Relaxed structures: VNbO4

One point defect at a time was put into VNbO4: O vacancy (next to 2 Nb and 1 V); O vacancy (next to 1 Nb and 2 V); Nb vacancy. The perfect cell has 36 atoms. Its lattice was held, and the atoms relaxed.

A neutral O vacancy (next to 2 Nb and 1 V) in VNbO4 (P21/c), 36-atom cell, spin-polarized, relaxed in PBEsol:
35
Lattice="5.5237 4.7021 -0.1923 2.2402 -4.7021 -5.0646 -3.2835 4.7021 -4.8722" pbc="T T T"
O 0.604 0.909 -9.254
O 4.58 3.731 -8.393
O 1.765 3.325 -8.247
Nb 3.328 2.378 -7.655
V 0.581 0.048 -7.482
O 4.987 1.402 -6.867
O 2.215 0.948 -6.79
O 2.196 5.695 -6.778
O -0.58 1.413 -6.716
O 3.419 -1.438 -5.826
O 3.427 3.276 -5.831
O 0.638 -0.964 -5.719
O 0.593 3.75 -5.723
V 4.997 2.299 -5.165
Nb 2.226 -0.036 -5.102
Nb 2.19 4.637 -5.128
V -0.622 2.3 -5.029
V -0.516 7.008 -5.001
Nb -3.268 4.674 -4.893
O 6.651 1.375 -4.47
O 3.861 0.947 -4.354
O 3.833 5.692 -4.36
O 1.089 1.422 -4.291
O 1.089 6.083 -4.255
O 5.003 3.344 -3.406
O 2.293 3.795 -3.289
O 2.266 -0.886 -3.245
O -0.495 3.301 -3.195
Nb 6.58 2.405 -2.801
V 3.859 4.771 -2.665
V 3.853 0.071 -2.635
Nb 1.085 2.386 -2.609
O 2.75 1.424 -1.83
O 0.037 0.878 -1.748
O 4.009 3.696 -0.86

A neutral O vacancy (next to 1 Nb and 2 V) in VNbO4 (P21/c), 36-atom cell, spin-polarized, relaxed in PBEsol:
35
Lattice="5.5237 4.7021 -0.1923 2.2402 -4.7021 -5.0646 -3.2835 4.7021 -4.8722" pbc="T T T"
Nb -1.046 0.016 -9.882
O 0.57 0.959 -9.218
O 1.747 3.321 -8.317
O 4.515 3.789 -8.327
V 0.714 -0.156 -7.577
Nb 3.28 2.343 -7.611
V 0.62 4.664 -7.524
O 4.948 1.413 -6.939
O 2.133 0.943 -6.783
O 2.246 5.644 -6.819
O 3.394 3.263 -5.858
O 3.395 -1.43 -5.832
O 0.61 -0.91 -5.772
O 0.674 3.72 -5.786
O -2.057 3.242 -5.67
V 5.005 2.327 -5.24
Nb 2.259 -0.024 -5.011
Nb 2.305 4.705 -5.034
V -0.494 7.06 -4.965
V -0.453 2.45 -4.858
O 3.862 0.946 -4.399
O 6.62 1.443 -4.427
O 3.881 5.696 -4.449
O 1.087 1.401 -4.262
O 1.091 6.108 -4.294
O 4.894 3.367 -3.509
O 2.239 3.761 -3.307
O 2.277 -1.001 -3.25
O -0.468 3.284 -3.208
Nb 6.346 2.523 -2.765
V 3.806 4.782 -2.62
Nb 1.232 2.261 -2.464
O -0.05 0.912 -1.758
O 2.787 1.36 -1.833
O 3.948 3.765 -0.905

A neutral Nb vacancy in VNbO4 (P21/c), 36-atom cell, spin-polarized, relaxed in PBEsol:
{"group": "P-1", "cell": {"a": 7.257, "b": 7.265, "c": 7.525, "alpha": 84.97, "beta": 84.84, "gamma": 80.43}, "sites": [["Nb", "1c", 0, 0.5, 0], ["Nb", "2i", 0.3134, 0.8429, 0.3186], ["Nb", "2i", 0.3141, 0.3353, 0.3521], ["O", "2i", 0.0572, 0.7376, 0.8843], ["O", "2i", 0.0718, 0.8724, 0.2522], ["O", "2i", 0.0794, 0.2857, 0.4346], ["O", "2i", 0.1243, 0.4152, 0.7667], ["O", "2i", 0.2217, 0.9105, 0.5756], ["O", "2i", 0.2528, 0.4525, 0.1028], ["O", "2i", 0.2777, 0.0605, 0.8816], ["O", "2i", 0.2874, 0.5866, 0.442], ["O", "2i", 0.3747, 0.0887, 0.2299], ["O", "2i", 0.4149, 0.2128, 0.5667], ["O", "2i", 0.4161, 0.6149, 0.7705], ["O", "2i", 0.4429, 0.7468, 0.0981], ["V", "1d", 0.5, 0, 0], ["V", "1e", 0.5, 0.5, 0], ["V", "2i", 0.1733, 0.1514, 0.6965], ["V", "2i", 0.1841, 0.6732, 0.6851]]}
